Relaxed structures: CsHgAlF6

One point defect at a time was put into CsHgAlF6: F vacancy; Al interstitial; Cs interstitial. The perfect cell has 27 atoms. Its lattice was held, and the atoms relaxed.

CsHgAlF6 (P312), relaxed in r2SCAN+D3(BJ)-ATM:
{"group": "P312", "cell": {"a": 5.643, "c": 6.18}, "sites": [["Al", "1f", "2/3", "1/3", 0.5], ["Cs", "1a", 0, 0, 0], ["F", "6l", 0.4118, 0.063, 0.6697], ["Hg", "1d", "1/3", "2/3", 0.5]]}

A neutral F vacancy in CsHgAlF6 (P312), 27-atom cell, spin-polarized, relaxed in HSE06:
26
Lattice="5.6764 0 6.2719 -2.8382 4.9159 6.2719 -2.8382 -4.9159 6.2719" pbc="T T T"
F -1.013 1.153 3.455
F -0.904 -2.148 4.476
Cs -0.153 0.213 6.338
Cs -2.715 -4.791 6.546
F 3.148 0.07 7.935
F -1.441 -2.51 8.072
F 0.939 -1.793 8.239
F 1.415 1.974 8.313
F -2.11 0.31 8.614
F -2.096 2.904 8.698
Al 2.989 1.516 9.023
Al -0.067 -2.876 9.156
Hg -3.151 -1.589 9.406
Hg 2.968 -1.625 9.481
Al -2.805 1.61 9.673
Hg 0.188 3.27 10.011
F 2.956 2.941 10.123
F 1.301 -3.065 10.307
F 2.26 0.397 10.269
F -1.091 -2.422 10.501
F -3.464 0.202 10.693
F -1.399 1.637 10.788
Cs -0.385 -0.212 12.775
F 1.061 -2.393 14.057
F -2.77 0.44 14.809
F 1.339 1.567 14.907

A neutral F vacancy in CsHgAlF6 (P312), 27-atom cell, spin-polarized, relaxed in PBEsol:
26
Lattice="5.6531 0 6.1763 -2.8265 4.8957 6.1763 -2.8265 -4.8957 6.1763" pbc="T T T"
F -1.015 1.134 3.416
F -0.931 -2.14 4.464
Cs -0.131 0.193 6.22
Cs -2.722 -4.749 6.441
F 3.133 0.05 7.764
F -1.448 -2.491 7.93
F 0.933 -1.771 8.111
F 1.418 1.978 8.089
F -2.042 0.321 8.517
F -2.097 2.925 8.577
Al 2.978 1.508 8.853
Al -0.074 -2.874 9.027
Hg -3.143 -1.572 9.268
Hg 2.953 -1.623 9.333
Al -2.783 1.614 9.564
Hg 0.2 3.24 9.792
F 2.929 2.965 9.936
F 2.209 0.408 10.098
F 1.302 -3.096 10.17
F -1.099 -2.427 10.384
F -3.404 0.193 10.608
F -1.386 1.7 10.708
Cs -0.414 -0.229 12.608
F 1.094 -2.398 13.787
F -2.779 0.421 14.546
F 1.34 1.522 14.696

A neutral F vacancy in CsHgAlF6 (P312), 27-atom cell, spin-polarized, relaxed in r2SCAN:
26
Lattice="5.6535 0 6.2253 -2.8268 4.8961 6.2253 -2.8268 -4.8961 6.2253" pbc="T T T"
F -1.023 1.069 3.371
F -0.958 -2.171 4.505
Cs -0.093 0.204 6.259
Cs -2.729 -4.742 6.483
F 3.052 0.066 7.807
F -1.432 -2.455 7.988
F 0.962 -1.816 8.156
F 1.412 2.042 8.217
F -2.009 0.335 8.625
F -2.125 2.935 8.695
Al 2.975 1.507 8.914
Al -0.071 -2.876 9.081
Hg -3.14 -1.577 9.321
Hg 2.976 -1.613 9.386
Al -2.781 1.605 9.663
Hg 0.194 3.285 9.935
F 3.011 2.947 10.015
F 1.296 -3.098 10.221
F 2.199 0.42 10.154
F -1.106 -2.446 10.429
F -3.378 0.179 10.694
F -1.398 1.724 10.803
Cs -0.428 -0.217 12.707
F 1.084 -2.408 13.897
F -2.82 0.418 14.668
F 1.353 1.489 14.842

A neutral F vacancy in CsHgAlF6 (P312), 27-atom cell, spin-polarized, relaxed in r2SCAN+D3(BJ)-ATM:
26
Lattice="5.6428 0 6.1804 -2.8214 4.8868 6.1804 -2.8214 -4.8868 6.1804" pbc="T T T"
F -1.029 1.047 3.338
F -0.987 -2.182 4.495
Cs -0.077 0.207 6.203
Cs -2.729 -4.741 6.428
F 3.023 0.07 7.729
F -1.426 -2.445 7.915
F 0.972 -1.833 8.074
F 1.409 2.064 8.148
F -1.974 0.347 8.583
F -2.141 2.947 8.651
Al 2.965 1.507 8.844
Al -0.068 -2.879 9.006
Hg -3.128 -1.573 9.246
Hg 2.974 -1.607 9.307
Al -2.777 1.604 9.611
F 3.02 2.944 9.948
Hg 0.195 3.29 9.882
F 1.296 -3.102 10.146
F 2.174 0.426 10.076
F -1.104 -2.454 10.355
F -3.352 0.167 10.639
F -1.408 1.757 10.764
Cs -0.417 -0.214 12.607
F 1.09 -2.404 13.784
F -2.825 0.405 14.552
F 1.355 1.465 14.739

A neutral Cs interstitial in CsHgAlF6 (P312), 27-atom cell, spin-polarized, relaxed in HSE06:
{"group": "R3", "cell": {"a": 9.832, "c": 18.816}, "sites": [["Al", "9b", 0.0081, 0.3372, 0.8307], ["Cs", "3a", 0, 0, 0.343], ["Cs", "9b", 0.0456, 0.7081, 0.6626], ["F", "9b", 0.0552, 0.2218, 0.7688], ["F", "9b", 0.0712, 0.2403, 0.0984], ["F", "9b", 0.0762, 0.2284, 0.4571], ["F", "9b", 0.1455, 0.3719, 0.2282], ["F", "9b", 0.1611, 0.4451, 0.5587], ["F", "9b", 0.2059, 0.4279, 0.8701], ["Hg", "3a", 0, 0, 0.1472], ["Hg", "3a", 0, 0, 0.546], ["Hg", "3a", 0, 0, 0.8301]]}

A neutral Cs interstitial in CsHgAlF6 (P312), 27-atom cell, spin-polarized, relaxed in PBEsol:
{"group": "R3", "cell": {"a": 9.791, "c": 18.529}, "sites": [["Al", "9b", 0.006, 0.3366, 0.5014], ["Cs", "3a", 0, 0, 0.0113], ["Cs", "9b", 0.0008, 0.6254, 0.0023], ["F", "9b", 0.0512, 0.2183, 0.4389], ["F", "9b", 0.0718, 0.2415, 0.7673], ["F", "9b", 0.0772, 0.226, 0.1265], ["F", "9b", 0.1488, 0.3731, 0.8999], ["F", "9b", 0.161, 0.4419, 0.2319], ["F", "9b", 0.2058, 0.4272, 0.5417], ["Hg", "3a", 0, 0, 0.2165], ["Hg", "3a", 0, 0, 0.5043], ["Hg", "3a", 0, 0, 0.8171]]}

A neutral Cs interstitial in CsHgAlF6 (P312), 27-atom cell, spin-polarized, relaxed in r2SCAN:
{"group": "R3", "cell": {"a": 9.792, "c": 18.676}, "sites": [["Al", "9b", 0.0044, 0.336, 0.8298], ["Cs", "3a", 0, 0, 0.3372], ["Cs", "9b", 0.0062, 0.6249, 0.3362], ["F", "9b", 0.0327, 0.2072, 0.7674], ["F", "9b", 0.0682, 0.2419, 0.0949], ["F", "9b", 0.0715, 0.2164, 0.459], ["F", "9b", 0.1448, 0.362, 0.2277], ["F", "9b", 0.1588, 0.4377, 0.5611], ["F", "9b", 0.2072, 0.4202, 0.8643], ["Hg", "3a", 0, 0, 0.1458], ["Hg", "3a", 0, 0, 0.5486], ["Hg", "3a", 0, 0, 0.8376]]}

A neutral Cs interstitial in CsHgAlF6 (P312), 27-atom cell, spin-polarized, relaxed in r2SCAN+D3(BJ)-ATM:
{"group": "R3", "cell": {"a": 9.774, "c": 18.541}, "sites": [["Al", "9b", 0.0037, 0.3355, 0.5005], ["Cs", "3a", 0, 0, 0.0064], ["Cs", "9b", 0.0094, 0.6272, 0.0094], ["F", "9b", 0.027, 0.2028, 0.4382], ["F", "9b", 0.0668, 0.2425, 0.7644], ["F", "9b", 0.071, 0.2142, 0.1304], ["F", "9b", 0.1444, 0.3591, 0.8985], ["F", "9b", 0.1578, 0.436, 0.2334], ["F", "9b", 0.2079, 0.4186, 0.5336], ["Hg", "3a", 0, 0, 0.2208], ["Hg", "3a", 0, 0, 0.5112], ["Hg", "3a", 0, 0, 0.8154]]}
